Relaxed structures: Al7P2As3Sb2

In Al7P2As3Sb2, one P atom in 8 (site 2 of 2) was replaced by C or Si. All runs used one cell of 56 atoms, in which the atoms and the lattice relaxed.

Al7P2As3Sb2 (R3m), relaxed in r2SCAN+rVV10:
{"group": "R3m", "cell": {"a": 4.062, "c": 69.849}, "sites": [["Al", "3a", 0, 0, 0.1434], ["Al", "3a", 0, 0, 0.2803], ["Al", "3a", 0, 0, 0.4302], ["Al", "3a", 0, 0, 0.5697], ["Al", "3a", 0, 0, 0.7195], ["Al", "3a", 0, 0, 0.8565], ["Al", "3a", 0, 0, 0.9999], ["As", "3a", 0, 0, 0.1083], ["As", "3a", 0, 0, 0.5345], ["As", "3a", 0, 0, 0.8214], ["P", "3a", 0, 0, 0.2464], ["P", "3a", 0, 0, 0.3962], ["Sb", "3a", 0, 0, 0.6816], ["Sb", "3a", 0, 0, 0.9621]]}

Al7P2As3Sb2 (R3m), relaxed in HSE06:
{"group": "R3m", "cell": {"a": 4.07, "c": 70.028}, "sites": [["Al", "3a", 0, 0, 0.0001], ["Al", "3a", 0, 0, 0.1434], ["Al", "3a", 0, 0, 0.2806], ["Al", "3a", 0, 0, 0.4302], ["Al", "3a", 0, 0, 0.5699], ["Al", "3a", 0, 0, 0.7196], ["Al", "3a", 0, 0, 0.8567], ["As", "3a", 0, 0, 0.1786], ["As", "3a", 0, 0, 0.4654], ["As", "3a", 0, 0, 0.8918], ["P", "3a", 0, 0, 0.6038], ["P", "3a", 0, 0, 0.7535], ["Sb", "3a", 0, 0, 0.0379], ["Sb", "3a", 0, 0, 0.3185]]}

C substituting for P (site 2 of 2) in Al7P2As3Sb2 (R3m), 1 in 8, spin-polarized, relaxed in r2SCAN:
{"group": "R3m", "cell": {"a": 8.062, "c": 69.993}, "sites": [["Al", "3a", 0, 0, 0.0692], ["Al", "3a", 0, 0, 0.2259], ["Al", "3a", 0, 0, 0.3564], ["Al", "3a", 0, 0, 0.5006], ["Al", "3a", 0, 0, 0.6413], ["Al", "3a", 0, 0, 0.781], ["Al", "3a", 0, 0, 0.9297], ["Al", "9b", 0.0004, 0.5002, 0.7802], ["Al", "9b", 0.002, 0.501, 0.356], ["Al", "9b", 0.0462, 0.5231, 0.9292], ["Al", "9b", 0.1671, 0.3342, 0.403], ["Al", "9b", 0.1671, 0.3342, 0.9764], ["Al", "9b", 0.1683, 0.3367, 0.5543], ["Al", "9b", 0.1687, 0.3374, 0.8345], ["As", "3a", 0, 0, 0.3917], ["As", "3a", 0, 0, 0.677], ["As", "3a", 0, 0, 0.9651], ["As", "9b", 0.0011, 0.5005, 0.3913], ["As", "9b", 0.0047, 0.5023, 0.9644], ["As", "9b", 0.1668, 0.3337, 0.0116], ["C", "3a", 0, 0, 0.2541], ["P", "3a", 0, 0, 0.1033], ["P", "9b", 0.002, 0.501, 0.2541], ["P", "9b", 0.1672, 0.3343, 0.4371], ["Sb", "3a", 0, 0, 0.538], ["Sb", "3a", 0, 0, 0.8194], ["Sb", "9b", 0.0004, 0.5002, 0.8183], ["Sb", "9b", 0.1729, 0.3459, 0.8721]]}

C substituting for P (site 2 of 2) in Al7P2As3Sb2 (R3m), 1 in 8, spin-polarized, relaxed in PBEsol:
{"group": "R3m", "cell": {"a": 8.044, "c": 69.879}, "sites": [["Al", "3a", 0, 0, 0.1435], ["Al", "3a", 0, 0, 0.274], ["Al", "3a", 0, 0, 0.4308], ["Al", "3a", 0, 0, 0.5704], ["Al", "3a", 0, 0, 0.7189], ["Al", "3a", 0, 0, 0.8588], ["Al", "3a", 0, 0, 0.9993], ["Al", "9b", 0.0008, 0.5004, 0.8569], ["Al", "9b", 0.001, 0.5005, 0.4303], ["Al", "9b", 0.0039, 0.5019, 0.2789], ["Al", "9b", 0.0047, 0.5023, 0.9988], ["Al", "9b", 0.1669, 0.3338, 0.0532], ["Al", "9b", 0.1678, 0.3356, 0.4774], ["Al", "9b", 0.1899, 0.3798, 0.9043], ["As", "3a", 0, 0, 0.1082], ["As", "3a", 0, 0, 0.535], ["As", "3a", 0, 0, 0.8231], ["As", "9b", 0.0004, 0.5002, 0.8217], ["As", "9b", 0.1673, 0.3346, 0.4421], ["As", "9b", 0.169, 0.3381, 0.8691], ["C", "3a", 0, 0, 0.2459], ["P", "3a", 0, 0, 0.3967], ["P", "9b", 0.0013, 0.5006, 0.3962], ["P", "9b", 0.1683, 0.3366, 0.579], ["Sb", "3a", 0, 0, 0.6805], ["Sb", "3a", 0, 0, 0.9619], ["Sb", "9b", 0.0136, 0.5068, 0.9612], ["Sb", "9b", 0.1668, 0.3336, 0.0152]]}

Si substituting for P (site 2 of 2) in Al7P2As3Sb2 (R3m), 1 in 8, spin-polarized, relaxed in r2SCAN:
{"group": "R3m", "cell": {"a": 8.129, "c": 70.412}, "sites": [["Al", "3a", 0, 0, 0.1436], ["Al", "3a", 0, 0, 0.2798], ["Al", "3a", 0, 0, 0.4302], ["Al", "3a", 0, 0, 0.5694], ["Al", "3a", 0, 0, 0.7203], ["Al", "3a", 0, 0, 0.8558], ["Al", "3a", 0, 0, 0.9996], ["Al", "9b", 0.0004, 0.5002, 0.7199], ["Al", "9b", 0.0008, 0.5004, 0.1434], ["Al", "9b", 0.0011, 0.5006, 0.8566], ["Al", "9b", 0.0012, 0.5006, 0.2793], ["Al", "9b", 0.1669, 0.3338, 0.7638], ["Al", "9b", 0.1673, 0.3346, 0.9027], ["Al", "9b", 0.1679, 0.3358, 0.3335], ["As", "3a", 0, 0, 0.1085], ["As", "3a", 0, 0, 0.5344], ["As", "3a", 0, 0, 0.8208], ["As", "9b", 0.0006, 0.5003, 0.1083], ["As", "9b", 0.0032, 0.5016, 0.5342], ["As", "9b", 0.1668, 0.3337, 0.1548], ["P", "3a", 0, 0, 0.3963], ["P", "9b", 0.167, 0.3339, 0.7299], ["P", "9b", 0.167, 0.334, 0.5793], ["Sb", "3a", 0, 0, 0.6826], ["Sb", "3a", 0, 0, 0.962], ["Sb", "9b", 0.0007, 0.5003, 0.6819], ["Sb", "9b", 0.1675, 0.335, 0.2961], ["Si", "3a", 0, 0, 0.246]]}

Si substituting for P (site 2 of 2) in Al7P2As3Sb2 (R3m), 1 in 8, spin-polarized, relaxed in PBEsol:
{"group": "R3m", "cell": {"a": 8.113, "c": 70.28}, "sites": [["Al", "3a", 0, 0, 0.1437], ["Al", "3a", 0, 0, 0.2797], ["Al", "3a", 0, 0, 0.4301], ["Al", "3a", 0, 0, 0.5695], ["Al", "3a", 0, 0, 0.7205], ["Al", "3a", 0, 0, 0.8557], ["Al", "3a", 0, 0, 0.9995], ["Al", "9b", 0.0005, 0.5003, 0.7199], ["Al", "9b", 0.0011, 0.5005, 0.1433], ["Al", "9b", 0.0013, 0.5007, 0.8567], ["Al", "9b", 0.0016, 0.5008, 0.2792], ["Al", "9b", 0.167, 0.334, 0.7638], ["Al", "9b", 0.1671, 0.3342, 0.9028], ["Al", "9b", 0.1682, 0.3363, 0.3334], ["As", "3a", 0, 0, 0.1085], ["As", "3a", 0, 0, 0.5344], ["As", "3a", 0, 0, 0.8207], ["As", "9b", 0.0008, 0.5004, 0.1082], ["As", "9b", 0.0036, 0.5018, 0.5342], ["As", "9b", 0.1669, 0.3337, 0.1548], ["P", "3a", 0, 0, 0.3962], ["P", "9b", 0.167, 0.3341, 0.5792], ["P", "9b", 0.1671, 0.3341, 0.7299], ["Sb", "3a", 0, 0, 0.6828], ["Sb", "3a", 0, 0, 0.9619], ["Sb", "9b", 0.0008, 0.5004, 0.6819], ["Sb", "9b", 0.1674, 0.3347, 0.2961], ["Si", "3a", 0, 0, 0.2459]]}

Si substituting for P (site 2 of 2) in Al7P2As3Sb2 (R3m), 1 in 8, spin-polarized, relaxed in r2SCAN+rVV10:
{"group": "R3m", "cell": {"a": 8.109, "c": 70.255}, "sites": [["Al", "3a", 0, 0, 0.1436], ["Al", "3a", 0, 0, 0.2797], ["Al", "3a", 0, 0, 0.4302], ["Al", "3a", 0, 0, 0.5694], ["Al", "3a", 0, 0, 0.7204], ["Al", "3a", 0, 0, 0.8557], ["Al", "3a", 0, 0, 0.9996], ["Al", "9b", 0.0005, 0.5002, 0.7199], ["Al", "9b", 0.0009, 0.5004, 0.1434], ["Al", "9b", 0.0011, 0.5006, 0.8566], ["Al", "9b", 0.0013, 0.5007, 0.2793], ["Al", "9b", 0.1669, 0.3339, 0.7639], ["Al", "9b", 0.1672, 0.3345, 0.9027], ["Al", "9b", 0.168, 0.336, 0.3335], ["As", "3a", 0, 0, 0.1086], ["As", "3a", 0, 0, 0.5344], ["As", "3a", 0, 0, 0.8208], ["As", "9b", 0.0007, 0.5003, 0.1083], ["As", "9b", 0.0033, 0.5017, 0.5341], ["As", "9b", 0.1669, 0.3337, 0.1548], ["P", "3a", 0, 0, 0.3963], ["P", "9b", 0.167, 0.334, 0.7299], ["P", "9b", 0.167, 0.334, 0.5793], ["Sb", "3a", 0, 0, 0.6827], ["Sb", "3a", 0, 0, 0.962], ["Sb", "9b", 0.0007, 0.5004, 0.6819], ["Sb", "9b", 0.1675, 0.335, 0.2961], ["Si", "3a", 0, 0, 0.246]]}
